Relaxed structures: PtPd2In

In PtPd2In, every In atom was replaced by Al, Ga or Tl. Each began in the structure of PtPd2In, and the atoms and the lattice relaxed within its symmetry.

PtPd2In (P4/mmm), relaxed in PBEsol (VASP):
{"group": "P4/mmm", "cell": {"a": 4.006, "c": 3.921}, "sites": [["In", "1c", 0.5, 0.5, 0], ["Pd", "2e", 0, 0.5, 0.5], ["Pt", "1a", 0, 0, 0]]}

PtPd2In (P4/mmm), relaxed in LDA (GPAW):
{"group": "P4/mmm", "cell": {"a": 3.964, "c": 3.894}, "sites": [["In", "1c", 0.5, 0.5, 0], ["Pd", "2e", 0, 0.5, 0.5], ["Pt", "1a", 0, 0, 0]]}

PtPd2In (P4/mmm), relaxed in rMS-RPBEl (VASP):
{"group": "P4/mmm", "cell": {"a": 4.022, "c": 3.937}, "sites": [["In", "1c", 0.5, 0.5, 0], ["Pd", "2e", 0, 0.5, 0.5], ["Pt", "1a", 0, 0, 0]]}

PtPd2In (P4/mmm), relaxed in LAK (VASP):
{"group": "P4/mmm", "cell": {"a": 4.126, "c": 4.05}, "sites": [["In", "1c", 0.5, 0.5, 0], ["Pd", "2e", 0, 0.5, 0.5], ["Pt", "1a", 0, 0, 0]]}

PtPd2In (P4/mmm), relaxed in optB88-vdW (SIESTA):
{"group": "P4/mmm", "cell": {"a": 4.088, "c": 3.993}, "sites": [["In", "1c", 0.5, 0.5, 0], ["Pd", "2e", 0, 0.5, 0.5], ["Pt", "1a", 0, 0, 0]]}

PtPd2Al (P4/mmm), unstable to distortion according to a learned potential, relaxed in LDA (GPAW):
{"group": "P4/mmm", "cell": {"a": 3.813, "c": 3.856}, "sites": [["Al", "1c", 0.5, 0.5, 0], ["Pd", "2e", 0, 0.5, 0.5], ["Pt", "1a", 0, 0, 0]]}

PtPd2Al (P4/mmm), unstable to distortion according to a learned potential, relaxed in rMS-RPBEl (VASP):
{"group": "P4/mmm", "cell": {"a": 3.853, "c": 3.893}, "sites": [["Al", "1c", 0.5, 0.5, 0], ["Pd", "2e", 0, 0.5, 0.5], ["Pt", "1a", 0, 0, 0]]}

PtPd2Al (P4/mmm), unstable to distortion according to a learned potential, relaxed in LAK (VASP):
{"group": "P4/mmm", "cell": {"a": 3.917, "c": 4.009}, "sites": [["Al", "1c", 0.5, 0.5, 0], ["Pd", "2e", 0, 0.5, 0.5], ["Pt", "1a", 0, 0, 0]]}

PtPd2Ga (P4/mmm), unstable to distortion according to a learned potential, relaxed in PBEsol (VASP):
{"group": "P4/mmm", "cell": {"a": 3.854, "c": 3.898}, "sites": [["Ga", "1c", 0.5, 0.5, 0], ["Pd", "2e", 0, 0.5, 0.5], ["Pt", "1a", 0, 0, 0]]}

PtPd2Ga (P4/mmm), unstable to distortion according to a learned potential, relaxed in LDA (GPAW):
{"group": "P4/mmm", "cell": {"a": 3.826, "c": 3.86}, "sites": [["Ga", "1c", 0.5, 0.5, 0], ["Pd", "2e", 0, 0.5, 0.5], ["Pt", "1a", 0, 0, 0]]}

PtPd2Ga (P4/mmm), unstable to distortion according to a learned potential, relaxed in rMS-RPBEl (VASP):
{"group": "P4/mmm", "cell": {"a": 3.87, "c": 3.907}, "sites": [["Ga", "1c", 0.5, 0.5, 0], ["Pd", "2e", 0, 0.5, 0.5], ["Pt", "1a", 0, 0, 0]]}

PtPd2Ga (P4/mmm), unstable to distortion according to a learned potential, relaxed in LAK (VASP):
{"group": "P4/mmm", "cell": {"a": 3.952, "c": 4.018}, "sites": [["Ga", "1c", 0.5, 0.5, 0], ["Pd", "2e", 0, 0.5, 0.5], ["Pt", "1a", 0, 0, 0]]}

PtPd2Tl (P4/mmm), relaxed in PBEsol (VASP):
{"group": "P4/mmm", "cell": {"a": 4.071, "c": 3.92}, "sites": [["Pd", "2e", 0, 0.5, 0.5], ["Pt", "1a", 0, 0, 0], ["Tl", "1c", 0.5, 0.5, 0]]}

PtPd2Tl (P4/mmm), relaxed in LDA (GPAW):
{"group": "P4/mmm", "cell": {"a": 4.026, "c": 3.895}, "sites": [["Pd", "2e", 0, 0.5, 0.5], ["Pt", "1a", 0, 0, 0], ["Tl", "1c", 0.5, 0.5, 0]]}

PtPd2Tl (P4/mmm), relaxed in rMS-RPBEl (VASP):
{"group": "P4/mmm", "cell": {"a": 4.085, "c": 3.944}, "sites": [["Pd", "2e", 0, 0.5, 0.5], ["Pt", "1a", 0, 0, 0], ["Tl", "1c", 0.5, 0.5, 0]]}

PtPd2Tl (P4/mmm), relaxed in LAK (VASP):
{"group": "P4/mmm", "cell": {"a": 4.244, "c": 4.03}, "sites": [["Pd", "2e", 0, 0.5, 0.5], ["Pt", "1a", 0, 0, 0], ["Tl", "1c", 0.5, 0.5, 0]]}

PtPd2Tl (P4/mmm), relaxed in optB88-vdW (SIESTA):
{"group": "P4/mmm", "cell": {"a": 4.175, "c": 3.977}, "sites": [["Pd", "2e", 0, 0.5, 0.5], ["Pt", "1a", 0, 0, 0], ["Tl", "1c", 0.5, 0.5, 0]]}

PtPd2Al (P4/mmm), held on the lattice of PtPd2In, relaxed in r2SCAN (VASP):
{"group": "P4/mmm", "cell": {"a": 4.038, "c": 3.952}, "sites": [["Al", "1c", 0.5, 0.5, 0], ["Pd", "2e", 0, 0.5, 0.5], ["Pt", "1a", 0, 0, 0]]}

PtPd2Al (P4/mmm), held on the lattice of PtPd2In, relaxed in PBEsol (VASP):
{"group": "P4/mmm", "cell": {"a": 4.006, "c": 3.921}, "sites": [["Al", "1c", 0.5, 0.5, 0], ["Pd", "2e", 0, 0.5, 0.5], ["Pt", "1a", 0, 0, 0]]}

PtPd2Al (P4/mmm), held on the lattice of PtPd2In, relaxed in LDA (GPAW):
{"group": "P4/mmm", "cell": {"a": 3.964, "c": 3.894}, "sites": [["Al", "1c", 0.5, 0.5, 0], ["Pd", "2e", 0, 0.5, 0.5], ["Pt", "1a", 0, 0, 0]]}

PtPd2Al (P4/mmm), held on the lattice of PtPd2In, relaxed in rMS-RPBEl (VASP):
{"group": "P4/mmm", "cell": {"a": 4.022, "c": 3.937}, "sites": [["Al", "1c", 0.5, 0.5, 0], ["Pd", "2e", 0, 0.5, 0.5], ["Pt", "1a", 0, 0, 0]]}

PtPd2Al (P4/mmm), held on the lattice of PtPd2In, relaxed in LAK (VASP):
{"group": "P4/mmm", "cell": {"a": 4.126, "c": 4.05}, "sites": [["Al", "1c", 0.5, 0.5, 0], ["Pd", "2e", 0, 0.5, 0.5], ["Pt", "1a", 0, 0, 0]]}
